Cs2MgH2F2 (I4/mmm)

Cs2MgH2F2 was built from K2MgH2F2 (I4/mmm; itself made from K2MgH4 by substitution) by replacing K by Cs.

Structure relaxed by PBEsol in the program VASP. Also run on that structure: the hybrid PBE0@PBE (GPAW) and r2SCAN (VASP). Relaxed separately: the machine-learned potential SevenNet-l3i5.

Computing times, on virtual CPUs of a shared server
Method | k-points | One run
PBEsol (VASP) | 9×9×9 | not given
r2SCAN (VASP) | 9×9×9 | not given
PBE0@PBE (GPAW) | 5×5×5 | 7.8 min on 4 CPUs
SevenNet-l3i5 | n/a | under 1 s on 1 CPU
One run is the wall time to compute the 7-atom cell from scratch, at fixed geometry with those k-points, plus any analysis of its bands, orbitals and charges, which differs between methods.

The PBE0@PBE k-mesh misses a band edge, which was reached by a step of 0.18 eV along the PBEsol bands.

The crystal is tetragonal (I4/mmm). Its primitive cell in POSCAR format:
Cs2MgH2F2
1.0
0 -4.2084 0
-4.2084 0 0
2.1042 -2.1042 -7.3096
H F Mg Cs
2 2 1 2
Direct
0.8665 0.1335 0.267
0.1335 0.8665 0.733
0 0.5 0
0.5 0 0
0 0 0
0.6471 0.3529 0.7058
0.3529 0.6471 0.2942

Property | Method and value
Band gap (eV) | PBEsol gives 3.61, PBE0@PBE gives 5.68, r2SCAN gives 4.30
Formation energy (eV/atom) | PBEsol gives −1.680, SevenNet-l3i5 gives −1.634
Volume per atom (Å³) | PBEsol gives 18.49, SevenNet-l3i5 gives 20.15
Bulk modulus (GPa) | SevenNet-l3i5 gives 25
Highest TO phonon at Γ (cm⁻¹) | PBEsol gives 1047, SevenNet-l3i5 gives 1074

In PBEsol the gap is direct; the valence edge is mainly H s and Cs p; the conduction edge is mainly Cs d and Cs s.

At 0 K, PBEsol finds no imaginary vibration at the zone centre.